PdPt3Te8 (R-3)

PdPt3Te8 was modelled from PdSe2 (Pbca) by replacing 75% of the Pd by Pt in an ordered pattern, then replacing Se by Te.

r2SCAN: meta-GGA DFT (our DFT code), gave the structure
PBEsol: plane-wave DFT (VASP), relaxed for itself
MACE-MPA-0: machine-learned potential, relaxed for itself
LDA: plane-wave DFT (our DFT code), relaxed for itself

Computing times, on virtual CPUs of a shared AMD EPYC server
Method | k-points | One run
r2SCAN (our DFT code) | 5×5×5 | 1.7 min on 1 CPU
r2SCAN (VASP) | 5×5×5 | not given
PBEsol (VASP) | 5×5×5 | not given
LDA (our DFT code) | 5×5×5 | 31 s on 1 CPU
SCAN (VASP) | 5×5×5 | not given
HLE17 (VASP) | 5×5×5 | not given
HSE06 (VASP) | 3×3×3 | not given
MACE-MPA-0 | n/a | under 1 s on 1 CPU
One run is the wall time to compute the 12-atom cell from scratch, at fixed geometry with those k-points, plus any analysis of its bands, orbitals and charges, which differs between methods.

The crystal is trigonal, R-3 (No. 148, hexagonal axes), with a = 9.444 Å, c = 11.440 Å. Its sites are Te 18f (0.2473, 0.2571, 0.1230), 6c (0, 0, 0.3627); Pt 9e (0, 1/2, 0); Pd 3a (0, 0, 0).

Property | Method and value
Formation energy (eV/atom) | r2SCAN gives −0.277, PBEsol gives −0.308, MACE-MPA-0 gives −0.316, LDA gives −0.308
Volume per atom (Å³) | r2SCAN gives 24.55, PBEsol gives 23.76, MACE-MPA-0 gives 25.16, LDA gives 23.32
Bulk modulus (GPa) | r2SCAN gives 93, PBEsol gives 103, MACE-MPA-0 gives 70, LDA gives 109
Shear modulus (GPa) | r2SCAN gives 30, PBEsol gives 33, MACE-MPA-0 gives 25, LDA gives 35
Debye temperature from elasticity (K) | r2SCAN gives 204, PBEsol gives 212, MACE-MPA-0 gives 186, LDA gives 217

It has no band gap in r2SCAN.

At 0 K, MACE-MPA-0 finds no imaginary vibration at the zone centre.